Relaxed structures: Ta2W3MoC6

In Ta2W3MoC6, every Mo atom was replaced by V, Cr or Nb. Each began in the structure of Ta2W3MoC6, and the atoms and the lattice relaxed within its symmetry.

Ta2W3MoC6 (Cm), relaxed in r2SCAN (VASP):
{"group": "Cm", "cell": {"a": 5.913, "b": 5.69, "c": 7.807, "beta": 100.92}, "sites": [["C", "4b", 0.1096, 0.25, 0.4384], ["C", "4b", 0.2777, 0.249, 0.1106], ["C", "4b", 0.4462, 0.25, 0.7849], ["Mo", "2a", 0.3321, 0.5, 0.3285], ["Ta", "2a", 0.1668, 0.5, 0.6682], ["Ta", "2a", 0.1672, 0, 0.6682], ["W", "2a", 0.0012, 0.5, 0.0021], ["W", "2a", 0.3324, 0, 0.3296], ["W", "2a", 0.4998, 0.5, 0.0023]]}

Ta2W3CrC6 (Cm), relaxed in r2SCAN (VASP):
{"group": "Cm", "cell": {"a": 5.862, "b": 5.634, "c": 7.732, "beta": 100.96}, "sites": [["C", "4b", 0.1086, 0.2499, 0.4342], ["C", "4b", 0.2789, 0.2531, 0.1154], ["C", "4b", 0.4463, 0.249, 0.7852], ["Cr", "2a", 0.3316, 0.5, 0.3254], ["Ta", "2a", 0.1662, 0.5, 0.6651], ["Ta", "2a", 0.1662, 0, 0.6651], ["W", "2a", 0.0036, 0.5, 0.005], ["W", "2a", 0.3326, 0, 0.3314], ["W", "2a", 0.499, 0.5, 0.005]]}

Ta2W3NbC6 (Cm), relaxed in r2SCAN (VASP):
{"group": "Cm", "cell": {"a": 5.966, "b": 5.713, "c": 7.877, "beta": 100.95}, "sites": [["C", "4b", 0.1106, 0.2505, 0.4429], ["C", "4b", 0.2765, 0.2409, 0.1063], ["C", "4b", 0.4463, 0.2541, 0.7843], ["Nb", "2a", 0.3312, 0.5, 0.3265], ["Ta", "2a", 0.162, 0.5, 0.6716], ["Ta", "2a", 0.1746, 0, 0.6703], ["W", "2a", 0.0011, 0, 0.0007], ["W", "2a", 0.3321, 0, 0.3294], ["W", "2a", 0.4988, 0, 0.0011]]}
